Magnetic moments of CsRb2Fe2F9 (P63/mmc)

The starting structure is that of Cs3Al2F9 (P63/mmc), with Al replaced by Fe, and the Cs on one of its sites replaced by Rb.

Method
VASP relaxed the atoms and the lattice in PBE+U, with PBE PAW potentials (F, Fe_pv, Rb_sv, Cs_sv), a 520 eV cutoff, Gaussian smearing of 0.05 eV, U = 5.3 eV on Fe d and 4×4×2 k-points along the computed cell's own vectors. r2SCAN was run once at that geometry, with no U, from the same starting spins. The spins are collinear and spin–orbit coupling is left out, so no moment has an orbital part. An atom's moment is the part within a sphere round it, so the atoms' moments needn't add up to the cell's. In a test, such moments on V to Ni lay typically 0.2 to 0.4 μB from measured ordered moments. In a test, a search of spin orders like the one below ended with antiparallel spins for three in four known antiferromagnets, and with parallel ones for seven in eight ferromagnets.

Computing times, on virtual CPUs of a shared server
Method | k-points | Work | Runs | Total CPU time
PBE+U (VASP) | 4×4×2 | 1 cell of 28 atoms, relaxed | 4 | 2.9 h
r2SCAN (VASP) | 4×4×2 | 1 cell of 28 atoms, fixed geometry | 1 | 97 min
A total includes any relaxation, mostly from another method's geometry, and further runs for band edges, spin states, other properties or references, whose cells and meshes can differ.

The PBE+U formation energy is against the pure elements, each relaxed by the same method but with no U on Fe. It includes the fitted corrections of Wang et al. (2021) that the Materials Project uses: −0.462 eV for each F and −2.256 eV for each Fe. In a test on known compounds, such values lay typically 0.05 eV per atom from measured enthalpies, and over 0.18 in one case of ten. It doesn't show whether the crystal is stable against other compounds.

Results
Property | Method and value
Net spin moment of the 28-atom cell | PBE+U gives 20.00 μB, r2SCAN gives 20.00 μB
Formation energy | PBE+U gives −2.881 eV/atom
Volume | PBE+U gives 18.31 Å³ per atom

In PBE+U the state given has parallel spins, and a gap at the computed k-points. Its spins started with sizes of 5 μB on Fe. The crystal was first relaxed from a start with parallel spins, and two other patterns of signs were then tried at that geometry. The first state is the one given. The nearest other had antiparallel spins that cancel, and lay within 1 meV per atom of Fe of it, above or below. So small a difference leaves the true order open. The relaxation kept the symmetry of the atoms and their starting spins. Any distortions of under 0.02 Å were then averaged out.

Structure
The crystal is hexagonal (P63/mmc). Its 28-atom cell in JSON:
{"lattice_angstrom": [[6.2975, 0.0, 0.0], [-3.1487, 5.4538, 0.0], [0.0, 0.0, 14.929]], "species": ["F", "F", "F", "F", "F", "F", "F", "F", "F", "F", "F", "F", "F", "F", "F", "F", "F", "F", "Fe", "Fe", "Fe", "Fe", "Rb", "Rb", "Rb", "Rb", "Cs", "Cs"], "fractional": [[0.1348, 0.2697, 0.25], [0.8652, 0.1348, 0.75], [0.7303, 0.8652, 0.25], [0.8652, 0.7303, 0.75], [0.1348, 0.8652, 0.25], [0.2697, 0.1348, 0.75], [0.3056, 0.1528, 0.0917], [0.1528, 0.3056, 0.5917], [0.8472, 0.1528, 0.0917], [0.6944, 0.8472, 0.5917], [0.8472, 0.6944, 0.0917], [0.1528, 0.8472, 0.5917], [0.8472, 0.6944, 0.4083], [0.6944, 0.8472, 0.9083], [0.8472, 0.1528, 0.4083], [0.1528, 0.3056, 0.9083], [0.3056, 0.1528, 0.4083], [0.1528, 0.8472, 0.9083], [0.0, 0.0, 0.1515], [0.0, 0.0, 0.6515], [0.0, 0.0, 0.3485], [0.0, 0.0, 0.8485], [0.3333, 0.6667, 0.4421], [0.6667, 0.3333, 0.9421], [0.3333, 0.6667, 0.0579], [0.6667, 0.3333, 0.5579], [0.3333, 0.6667, 0.75], [0.6667, 0.3333, 0.25]]}

Spin moments in μB, in the same order of atoms:
PBE+U: 0.10 0.10 0.10 0.10 0.10 0.10 0.12 0.12 0.12 0.12 0.12 0.12 0.12 0.12 0.12 0.12 0.12 0.12 4.39 4.39 4.39 4.39 0.00 0.00 0.00 0.00 0.00 0.00
r2SCAN: 0.13 0.13 0.13 0.13 0.13 0.13 0.15 0.15 0.15 0.15 0.15 0.15 0.15 0.15 0.15 0.15 0.15 0.15 4.24 4.24 4.24 4.24 0.00 0.00 0.00 0.00 0.00 0.00